Computed properties of HfNi4Cu (F-43m)

HfNi4Cu was derived from TaNi4Cu (F-43m) by replacing Ta by Hf.

Method
The geometry is from r2SCAN (our DFT code, 500 eV cutoff) under symmetry constraints. Values from PBEsol (our DFT code) follow a separate relaxation.

Computing times, on virtual CPUs of a shared AMD EPYC server
Method | k-points | One run
r2SCAN (our DFT code) | 10×10×10 | 56 s on 1 CPU
PBEsol (our DFT code) | 10×10×10 | 32 s on 1 CPU
r2SCAN+SOC (our DFT code) | 10×10×10 | 96 s on 1 CPU
TM (VASP) | 10×10×10 | not given
HISS+SOC (our DFT code) | 8×8×8 | 3.4 min on 16 CPUs
HSE06 (our DFT code) | 8×8×8 | 51 s on 6 CPUs
One run is the wall time to compute the 6-atom cell from scratch, at fixed geometry with those k-points, plus any analysis of its bands, orbitals and charges, which differs between methods.

The properties listed below are for a state with no moment on Ni. The plasma energy is the unscreened one, from the bands' slopes on the Fermi surface, which was sampled on a fine grid of its own, and not on the k-mesh. It is not the plasmon's energy, which is shifted by transitions between bands. Among metals that have been measured, Drude fits to optical data mostly come within 10% of such values for simple and noble metals. They are up to about 40% lower for transition metals and their compounds, and lower still for strongly correlated ones. Spin-orbit coupling can matter with Hf: in tests on metals with 5d elements, it lowered the plasma energy by 5% typically and 17% at most. The resistivity is only the part that phonons cause in a perfect, ordered crystal, by the Boltzmann equation with harmonic phonons and no thermal expansion. In tests, half of 74 compounds measured 1.1 to 2 times r2SCAN's value, or 1.2 to 2.1 times PBEsol's, in part from their defects. A quarter measured more, carbides often several times as much, and a few about a third less than was computed. Spin-orbit coupling is left out, and can matter with Hf: in tests with Ta, W, Re, Ir and Pt, leaving it out put the resistivity 4 to 36% low.

Structure
The crystal is cubic, F-43m (No. 216), with a = 6.637 Å. Its sites are Ni 16e (0.124, 0.124, 0.624); Cu 4c (1/4, 1/4, 1/4); Hf 4a (0, 0, 0).

Properties
Property | r2SCAN | PBEsol
Formation energy (eV/atom) | −0.346 | −0.382
Volume per atom (Å³) | 12.18 | 12.07
Resistivity from phonons at 300 K (mean over directions), in μΩ cm | 13.3 | 14.2
Drude plasma energy (mean over directions), in eV | 3.90 | 3.76

It has no band gap in r2SCAN, and the states at the Fermi level are mainly Ni d. It has none in HISS+SOC or HSE06 either.

Stability
At 0 K, r2SCAN finds no imaginary vibration in a supercell of 384 atoms.